Relaxed structures: InTaO4

Films of InTaO4 with (100) faces were cut to different thicknesses. Each has the bulk's composition, and bare surfaces. Indices refer to the conventional cell of the ordered crystal (Cmmm). On the tetragonal axes of the simpler crystal in which In and Ta aren't told apart, (100) is of the type {110}. The in-plane lattice was held at the bulk's, and all atoms relaxed.

InTaO4 (Cmmm), relaxed in HSE06:
{"group": "Cmmm", "cell": {"a": 6.74, "b": 6.995, "c": 3.139}, "sites": [["In", "2a", 0, 0, 0], ["O", "4h", 0.2102, 0, 0.5], ["O", "4i", 0, 0.3195, 0], ["Ta", "2c", 0, 0.5, 0.5]]}

InTaO4 (Cmmm), relaxed in r2SCAN+D3(BJ)-ATM:
{"group": "Cmmm", "cell": {"a": 6.744, "b": 6.962, "c": 3.141}, "sites": [["In", "2a", 0, 0, 0], ["O", "4h", 0.2104, 0, 0.5], ["O", "4i", 0, 0.3182, 0], ["Ta", "2c", 0, 0.5, 0.5]]}

The (100) surface of InTaO4 (Cmmm), 6.8 Å film, relaxed in HSE06:
12
Lattice="3.1386 0 0 0 6.9952 0 0 0 19.2258" pbc="T T F"
O 1.569 3.498 6.215
In 0 3.498 7.354
O 0 1.217 7.906
O 0 5.778 7.906
Ta 1.569 0 8.245
O 1.569 3.498 9.209
O 1.569 0 10.017
Ta 1.569 3.498 10.981
O 0 2.28 11.32
O 0 4.715 11.32
In 0 0 11.872
O 1.569 0 13.011

The (100) surface of InTaO4 (Cmmm), 6.8 Å film, relaxed in PBEsol:
12
Lattice="3.1349 0 0 0 6.9913 0 0 0 19.2258" pbc="T T F"
O 1.567 3.496 6.196
In 0 3.496 7.363
O 0 1.222 7.923
O 0 5.769 7.923
Ta 1.567 0 8.259
O 1.567 3.496 9.182
O 1.567 0 10.044
Ta 1.567 3.496 10.967
O 0 2.273 11.303
O 0 4.718 11.303
In 0 0 11.862
O 1.567 0 13.029

The (100) surface of InTaO4 (Cmmm), 6.8 Å film, relaxed in r2SCAN:
12
Lattice="3.1441 0 0 0 6.9814 0 0 0 19.2258" pbc="T T F"
O 1.572 3.491 6.208
In 0 3.491 7.362
O 0 1.223 7.921
O 0 5.759 7.921
Ta 1.572 0 8.255
O 1.572 3.491 9.192
O 1.572 0 10.034
Ta 1.572 3.491 10.971
O 0 2.268 11.305
O 0 4.713 11.305
In 0 0 11.864
O 1.572 0 13.018

The (100) surface of InTaO4 (Cmmm), 6.8 Å film, relaxed in r2SCAN+D3(BJ)-ATM:
12
Lattice="3.1415 0 0 0 6.9623 0 0 0 19.2258" pbc="T T F"
O 1.571 3.481 6.206
In 0 3.481 7.362
O 0 1.222 7.926
O 0 5.74 7.926
Ta 1.571 0 8.259
O 1.571 3.481 9.188
O 1.571 0 10.038
Ta 1.571 3.481 10.967
O 0 2.259 11.299
O 0 4.703 11.299
In 0 0 11.864
O 1.571 0 13.02

The (100) surface of InTaO4 (Cmmm), 10.1 Å film, relaxed in HSE06:
18
Lattice="3.1386 0 0 0 6.9952 0 0 0 22.6062" pbc="T T F"
O 1.569 3.498 6.505
In 0 3.498 7.69
O 0 1.183 7.767
O 0 5.812 7.767
Ta 1.569 0 8.02
O 1.569 3.498 9.389
O 1.569 0 9.851
In 0 0 11.303
O 0 2.16 11.303
Ta 1.569 3.498 11.303
O 0 4.836 11.303
O 1.569 0 12.755
O 1.569 3.498 13.217
Ta 1.569 0 14.587
O 0 1.183 14.839
O 0 5.812 14.839
In 0 3.498 14.917
O 1.569 3.498 16.102

The (100) surface of InTaO4 (Cmmm), 10.1 Å film, relaxed in PBEsol:
18
Lattice="3.1349 0 0 0 6.9913 0 0 0 22.6062" pbc="T T F"
O 1.567 3.496 6.481
In 0 3.496 7.7
O 0 1.192 7.751
O 0 5.799 7.751
Ta 1.567 0 8.007
O 1.567 3.496 9.376
O 1.567 0 9.846
In 0 0 11.303
O 0 2.161 11.303
Ta 1.567 3.496 11.303
O 0 4.83 11.303
O 1.567 0 12.76
O 1.567 3.496 13.23
Ta 1.567 0 14.599
O 0 1.192 14.855
In 0 3.496 14.906
O 0 5.799 14.855
O 1.567 3.496 16.126

The (100) surface of InTaO4 (Cmmm), 10.1 Å film, relaxed in r2SCAN:
18
Lattice="3.1441 0 0 0 6.9814 0 0 0 22.6062" pbc="T T F"
O 1.572 3.491 6.488
In 0 3.491 7.69
O 0 1.191 7.769
O 0 5.791 7.769
Ta 1.572 0 8.017
O 1.572 3.491 9.381
O 1.572 0 9.854
In 0 0 11.303
O 0 2.155 11.303
Ta 1.572 3.491 11.303
O 0 4.827 11.303
O 1.572 0 12.753
O 1.572 3.491 13.225
Ta 1.572 0 14.589
O 0 1.191 14.838
O 0 5.791 14.838
In 0 3.491 14.916
O 1.572 3.491 16.118

The (100) surface of InTaO4 (Cmmm), 10.1 Å film, relaxed in r2SCAN+D3(BJ)-ATM:
18
Lattice="3.1415 0 0 0 6.9623 0 0 0 22.6062" pbc="T T F"
O 1.571 3.481 6.491
In 0 3.481 7.694
O 0 1.19 7.775
O 0 5.772 7.775
Ta 1.571 0 8.021
O 1.571 3.481 9.382
O 1.571 0 9.856
In 0 0 11.303
O 0 2.148 11.303
Ta 1.571 3.481 11.303
O 0 4.815 11.303
O 1.571 0 12.75
O 1.571 3.481 13.224
Ta 1.571 0 14.585
O 0 1.19 14.831
O 0 5.772 14.831
In 0 3.481 14.912
O 1.571 3.481 16.116

The (100) surface of InTaO4 (Cmmm), 13.5 Å film, relaxed in HSE06:
24
Lattice="3.1386 0 0 0 6.9952 0 0 0 25.9867" pbc="T T F"
O 1.569 3.498 6.299
In 0 3.498 7.458
O 0 1.197 7.85
O 0 5.799 7.85
Ta 1.569 0 8.154
O 1.569 3.498 9.223
O 1.569 0 9.959
Ta 1.569 3.498 11.06
O 0 2.213 11.199
O 0 4.782 11.199
In 0 0 11.549
O 1.569 0 12.842
O 1.569 3.498 13.144
In 0 3.498 14.438
O 0 1.284 14.788
O 0 5.711 14.788
Ta 1.569 0 14.927
O 1.569 3.498 16.028
O 1.569 0 16.764
Ta 1.569 3.498 17.833
O 0 2.301 18.136
O 0 4.694 18.136
In 0 0 18.529
O 1.569 0 19.688

The (100) surface of InTaO4 (Cmmm), 13.5 Å film, relaxed in PBEsol:
24
Lattice="3.1349 0 0 0 6.9913 0 0 0 25.9867" pbc="T T F"
O 1.567 3.496 6.267
In 0 3.496 7.455
O 0 1.203 7.852
O 0 5.788 7.852
Ta 1.567 0 8.157
O 1.567 3.496 9.197
O 1.567 0 9.972
Ta 1.567 3.496 11.048
O 0 2.209 11.184
O 0 4.782 11.184
In 0 0 11.551
O 1.567 0 12.859
O 1.567 3.496 13.128
In 0 3.496 14.436
O 0 1.286 14.803
O 0 5.705 14.803
Ta 1.567 0 14.939
O 1.567 3.496 16.015
O 1.567 0 16.789
Ta 1.567 3.496 17.83
O 0 2.292 18.134
O 0 4.699 18.134
In 0 0 18.532
O 1.567 0 19.72

The (100) surface of InTaO4 (Cmmm), 13.5 Å film, relaxed in r2SCAN:
24
Lattice="3.1441 0 0 0 6.9814 0 0 0 25.9867" pbc="T T F"
O 1.572 3.491 6.282
In 0 3.491 7.457
O 0 1.203 7.856
O 0 5.778 7.856
Ta 1.572 0 8.156
O 1.572 3.491 9.208
O 1.572 0 9.966
Ta 1.572 3.491 11.053
O 0 2.203 11.189
O 0 4.778 11.189
In 0 0 11.548
O 1.572 0 12.853
O 1.572 3.491 13.134
In 0 3.491 14.438
O 0 1.288 14.798
O 0 5.694 14.798
Ta 1.572 0 14.934
O 1.572 3.491 16.02
O 1.572 0 16.779
Ta 1.572 3.491 17.831
O 0 2.288 18.131
O 0 4.694 18.131
In 0 0 18.529
O 1.572 0 19.705

The (100) surface of InTaO4 (Cmmm), 13.5 Å film, relaxed in r2SCAN+D3(BJ)-ATM:
24
Lattice="3.1415 0 0 0 6.9623 0 0 0 25.9867" pbc="T T F"
O 1.571 3.481 6.285
In 0 3.481 7.462
O 0 1.203 7.867
O 0 5.76 7.867
Ta 1.571 0 8.165
O 1.571 3.481 9.209
O 1.571 0 9.975
Ta 1.571 3.481 11.053
O 0 2.195 11.189
O 0 4.768 11.189
In 0 0 11.553
O 1.571 0 12.856
O 1.571 3.481 13.13
In 0 3.481 14.434
O 0 1.286 14.797
O 0 5.676 14.797
Ta 1.571 0 14.933
O 1.571 3.481 16.012
O 1.571 0 16.778
Ta 1.571 3.481 17.821
O 0 2.279 18.12
O 0 4.684 18.12
In 0 0 18.525
O 1.571 0 19.701

The (100) surface of InTaO4 (Cmmm), 16.9 Å film, relaxed in HSE06:
30
Lattice="3.1386 0 0 0 6.9952 0 0 0 29.3671" pbc="T T F"
O 1.569 3.498 6.438
In 0 3.498 7.608
O 0 1.19 7.797
O 0 5.805 7.797
Ta 1.569 0 8.069
O 1.569 3.498 9.353
O 1.569 0 9.882
Ta 1.569 3.498 11.221
O 0 2.198 11.282
O 0 4.797 11.282
In 0 0 11.404
O 1.569 0 12.73
O 1.569 3.498 13.248
Ta 1.569 0 14.684
O 0 1.244 14.684
In 0 3.498 14.684
O 0 5.751 14.684
O 1.569 3.498 16.12
O 1.569 0 16.637
In 0 0 17.963
O 0 2.198 18.085
Ta 1.569 3.498 18.146
O 0 4.797 18.085
O 1.569 0 19.485
O 1.569 3.498 20.015
Ta 1.569 0 21.298
O 0 1.19 21.57
O 0 5.805 21.57
In 0 3.498 21.759
O 1.569 3.498 22.929

The (100) surface of InTaO4 (Cmmm), 16.9 Å film, relaxed in PBEsol:
30
Lattice="3.1349 0 0 0 6.9913 0 0 0 29.3671" pbc="T T F"
O 1.567 3.496 6.405
In 0 3.496 7.605
O 0 1.198 7.782
O 0 5.794 7.782
Ta 1.567 0 8.054
O 1.567 3.496 9.33
O 1.567 0 9.878
Ta 1.567 3.496 11.213
O 0 2.196 11.271
O 0 4.795 11.271
In 0 0 11.392
O 1.567 0 12.728
O 1.567 3.496 13.239
Ta 1.567 0 14.684
O 0 1.25 14.684
In 0 3.496 14.684
O 0 5.742 14.684
O 1.567 3.496 16.129
O 1.567 0 16.64
In 0 0 17.975
O 0 2.196 18.097
O 0 4.795 18.097
Ta 1.567 3.496 18.155
O 1.567 0 19.489
O 1.567 3.496 20.037
Ta 1.567 0 21.313
O 0 1.198 21.585
O 0 5.794 21.585
In 0 3.496 21.762
O 1.567 3.496 22.962

The (100) surface of InTaO4 (Cmmm), 16.9 Å film, relaxed in r2SCAN:
30
Lattice="3.1441 0 0 0 6.9814 0 0 0 29.3671" pbc="T T F"
O 1.572 3.491 6.417
In 0 3.491 7.604
O 0 1.197 7.795
O 0 5.784 7.795
Ta 1.572 0 8.062
O 1.572 3.491 9.337
O 1.572 0 9.881
Ta 1.572 3.491 11.214
O 0 2.189 11.273
O 0 4.792 11.273
In 0 0 11.397
O 1.572 0 12.729
O 1.572 3.491 13.241
Ta 1.572 0 14.684
O 0 1.25 14.684
In 0 3.491 14.684
O 0 5.732 14.684
O 1.572 3.491 16.126
O 1.572 0 16.638
In 0 0 17.97
O 0 2.189 18.094
O 0 4.792 18.094
Ta 1.572 3.491 18.153
O 1.572 0 19.486
O 1.572 3.491 20.03
Ta 1.572 0 21.305
O 0 1.197 21.572
O 0 5.784 21.572
In 0 3.491 21.763
O 1.572 3.491 22.95

The (100) surface of InTaO4 (Cmmm), 16.9 Å film, relaxed in r2SCAN+D3(BJ)-ATM:
30
Lattice="3.1415 0 0 0 6.9623 0 0 0 29.3671" pbc="T T F"
O 1.571 3.481 6.424
In 0 3.481 7.612
O 0 1.197 7.806
O 0 5.766 7.806
Ta 1.571 0 8.071
O 1.571 3.481 9.342
O 1.571 0 9.889
Ta 1.571 3.481 11.218
O 0 2.182 11.277
O 0 4.781 11.277
In 0 0 11.401
O 1.571 0 12.732
O 1.571 3.481 13.242
Ta 1.571 0 14.684
O 0 1.249 14.684
In 0 3.481 14.684
O 0 5.714 14.684
O 1.571 3.481 16.125
O 1.571 0 16.635
In 0 0 17.966
O 0 2.182 18.09
Ta 1.571 3.481 18.149
O 0 4.781 18.09
O 1.571 0 19.478
O 1.571 3.481 20.026
Ta 1.571 0 21.296
O 0 1.197 21.561
O 0 5.766 21.561
In 0 3.481 21.755
O 1.571 3.481 22.943
